Relaxed structures: KAcSeTe

In KAcSeTe, every K atom was replaced by Na, Rb or Cs. Each began in the structure of KAcSeTe, and the atoms and the lattice relaxed within its symmetry.

KAcSeTe (R3m), relaxed in optB88-vdW (VASP):
{"group": "R3m", "cell": {"a": 4.687, "c": 23.627}, "sites": [["Ac", "3a", 0, 0, 0.491], ["K", "3a", 0, 0, 0.0006], ["Se", "3a", 0, 0, 0.7564], ["Te", "3a", 0, 0, 0.24]]}

KAcSeTe (R3m), relaxed in BEEF-vdW (VASP):
{"group": "R3m", "cell": {"a": 4.732, "c": 24.18}, "sites": [["Ac", "3a", 0, 0, 0.4912], ["K", "3a", 0, 0, 0.0005], ["Se", "3a", 0, 0, 0.7581], ["Te", "3a", 0, 0, 0.2382]]}

NaAcSeTe (R3m), relaxed in PBEsol (our DFT code):
{"group": "R3m", "cell": {"a": 4.591, "c": 21.376}, "sites": [["Ac", "3a", 0, 0, 0.5098], ["Na", "3a", 0, 0, 0.0006], ["Se", "3a", 0, 0, 0.25], ["Te", "3a", 0, 0, 0.7516]]}

NaAcSeTe (R3m), relaxed in optB88-vdW (VASP):
{"group": "R3m", "cell": {"a": 4.628, "c": 21.577}, "sites": [["Ac", "3a", 0, 0, 0.5096], ["Na", "3a", 0, 0, 0.0004], ["Se", "3a", 0, 0, 0.2512], ["Te", "3a", 0, 0, 0.7508]]}

NaAcSeTe (R3m), relaxed in BEEF-vdW (VASP):
{"group": "R3m", "cell": {"a": 4.657, "c": 21.863}, "sites": [["Ac", "3a", 0, 0, 0.5094], ["Na", "3a", 0, 0, 0.0009], ["Se", "3a", 0, 0, 0.2502], ["Te", "3a", 0, 0, 0.7515]]}

RbAcSeTe (R3m), relaxed in PBEsol (our DFT code):
{"group": "R3m", "cell": {"a": 4.668, "c": 24.495}, "sites": [["Ac", "3a", 0, 0, 0.5088], ["Rb", "3a", 0, 0, 0.9998], ["Se", "3a", 0, 0, 0.2389], ["Te", "3a", 0, 0, 0.7644]]}

RbAcSeTe (R3m), relaxed in optB88-vdW (VASP):
{"group": "R3m", "cell": {"a": 4.713, "c": 24.64}, "sites": [["Ac", "3a", 0, 0, 0.4912], ["Rb", "3a", 0, 0, 0.0006], ["Se", "3a", 0, 0, 0.76], ["Te", "3a", 0, 0, 0.2362]]}

RbAcSeTe (R3m), relaxed in BEEF-vdW (VASP):
{"group": "R3m", "cell": {"a": 4.764, "c": 25.189}, "sites": [["Ac", "3a", 0, 0, 0.4914], ["Rb", "3a", 0, 0, 0.0004], ["Se", "3a", 0, 0, 0.7616], ["Te", "3a", 0, 0, 0.2346]]}

CsAcSeTe (R3m), relaxed in PBEsol (our DFT code):
{"group": "R3m", "cell": {"a": 4.688, "c": 25.651}, "sites": [["Ac", "3a", 0, 0, 0.5086], ["Cs", "3a", 0, 0, 0], ["Se", "3a", 0, 0, 0.2354], ["Te", "3a", 0, 0, 0.768]]}

CsAcSeTe (R3m), relaxed in optB88-vdW (VASP):
{"group": "R3m", "cell": {"a": 4.734, "c": 25.92}, "sites": [["Ac", "3a", 0, 0, 0.5085], ["Cs", "3a", 0, 0, 0.9996], ["Se", "3a", 0, 0, 0.2361], ["Te", "3a", 0, 0, 0.7677]]}

CsAcSeTe (R3m), relaxed in BEEF-vdW (VASP):
{"group": "R3m", "cell": {"a": 4.79, "c": 26.388}, "sites": [["Ac", "3a", 0, 0, 0.5083], ["Cs", "3a", 0, 0, 0.9998], ["Se", "3a", 0, 0, 0.2347], ["Te", "3a", 0, 0, 0.7691]]}

RbAcSeTe (R3m), held on the lattice of KAcSeTe, relaxed in r2SCAN (our DFT code):
{"group": "R3m", "cell": {"a": 4.706, "c": 23.824}, "sites": [["Ac", "3a", 0, 0, 0.509], ["Rb", "3a", 0, 0, 0.9992], ["Se", "3a", 0, 0, 0.2408], ["Te", "3a", 0, 0, 0.7629]]}

RbAcSeTe (R3m), held on the lattice of KAcSeTe, relaxed in PBEsol (our DFT code):
{"group": "R3m", "cell": {"a": 4.642, "c": 23.544}, "sites": [["Ac", "3a", 0, 0, 0.4908], ["Rb", "3a", 0, 0, 0.0007], ["Se", "3a", 0, 0, 0.7593], ["Te", "3a", 0, 0, 0.2372]]}

RbAcSeTe (R3m), held on the lattice of KAcSeTe, relaxed in optB88-vdW (VASP):
{"group": "R3m", "cell": {"a": 4.687, "c": 23.627}, "sites": [["Ac", "3a", 0, 0, 0.4909], ["Rb", "3a", 0, 0, 0.001], ["Se", "3a", 0, 0, 0.7582], ["Te", "3a", 0, 0, 0.238]]}

RbAcSeTe (R3m), held on the lattice of KAcSeTe, relaxed in BEEF-vdW (VASP):
{"group": "R3m", "cell": {"a": 4.732, "c": 24.179}, "sites": [["Ac", "3a", 0, 0, 0.5089], ["Rb", "3a", 0, 0, 0.9992], ["Se", "3a", 0, 0, 0.2402], ["Te", "3a", 0, 0, 0.7637]]}
